Relaxed structures: Cd2SSe

In Cd2SSe, one Se atom in 9 was replaced by P, As or Bi. All runs used one cell of 36 atoms, in which the atoms and the lattice relaxed.

P substituting for Se in Cd2SSe (P3m1), 1 in 9, spin-polarized, relaxed in PBEsol (VASP):
{"group": "R3m", "cell": {"a": 12.574, "c": 20.727}, "sites": [["Cd", "3a", 0, 0, 0.108], ["Cd", "3a", 0, 0, 0.4396], ["Cd", "3a", 0, 0, 0.7818], ["Cd", "9b", 0.2101, 0.1051, 0.9484], ["Cd", "9b", 0.2214, 0.1107, 0.6157], ["Cd", "9b", 0.2215, 0.4429, 0.9478], ["Cd", "18c", 0.0011, 0.3339, 0.4412], ["P", "3a", 0, 0, 0.9017], ["S", "9b", 0.2206, 0.1103, 0.7367], ["S", "9b", 0.2219, 0.4438, 0.0699], ["S", "9b", 0.222, 0.444, 0.7374], ["Se", "3a", 0, 0, 0.2356], ["Se", "3a", 0, 0, 0.5672], ["Se", "18c", 0.0025, 0.3338, 0.5689]]}

As substituting for Se in Cd2SSe (P3m1), 1 in 9, spin-polarized, relaxed in PBEsol (VASP):
{"group": "R3m", "cell": {"a": 12.596, "c": 20.781}, "sites": [["As", "3a", 0, 0, 0.9007], ["Cd", "3a", 0, 0, 0.1082], ["Cd", "3a", 0, 0, 0.4398], ["Cd", "3a", 0, 0, 0.7772], ["Cd", "9b", 0.216, 0.108, 0.9504], ["Cd", "9b", 0.2217, 0.4435, 0.9481], ["Cd", "9b", 0.222, 0.111, 0.6147], ["Cd", "18c", 0.0016, 0.3337, 0.4413], ["S", "9b", 0.2217, 0.4434, 0.7387], ["S", "9b", 0.2219, 0.4439, 0.07], ["S", "9b", 0.2221, 0.111, 0.7356], ["Se", "3a", 0, 0, 0.2358], ["Se", "3a", 0, 0, 0.5672], ["Se", "18c", 0.002, 0.334, 0.5688]]}

Bi substituting for Se in Cd2SSe (P3m1), 1 in 9, spin-polarized, relaxed in PBEsol (VASP):
{"group": "R3m", "cell": {"a": 12.653, "c": 20.926}, "sites": [["Bi", "3a", 0, 0, 0.2311], ["Cd", "3a", 0, 0, 0.0979], ["Cd", "3a", 0, 0, 0.4423], ["Cd", "3a", 0, 0, 0.7735], ["Cd", "9b", 0.2181, 0.4362, 0.9561], ["Cd", "9b", 0.2213, 0.4426, 0.6114], ["Cd", "9b", 0.2222, 0.4443, 0.2822], ["Cd", "18c", 0.0001, 0.3369, 0.4419], ["S", "9b", 0.2205, 0.441, 0.7321], ["S", "9b", 0.2209, 0.4418, 0.0759], ["S", "9b", 0.222, 0.444, 0.4036], ["Se", "3a", 0, 0, 0.5696], ["Se", "3a", 0, 0, 0.9004], ["Se", "18c", 0.0001, 0.3318, 0.2352]]}
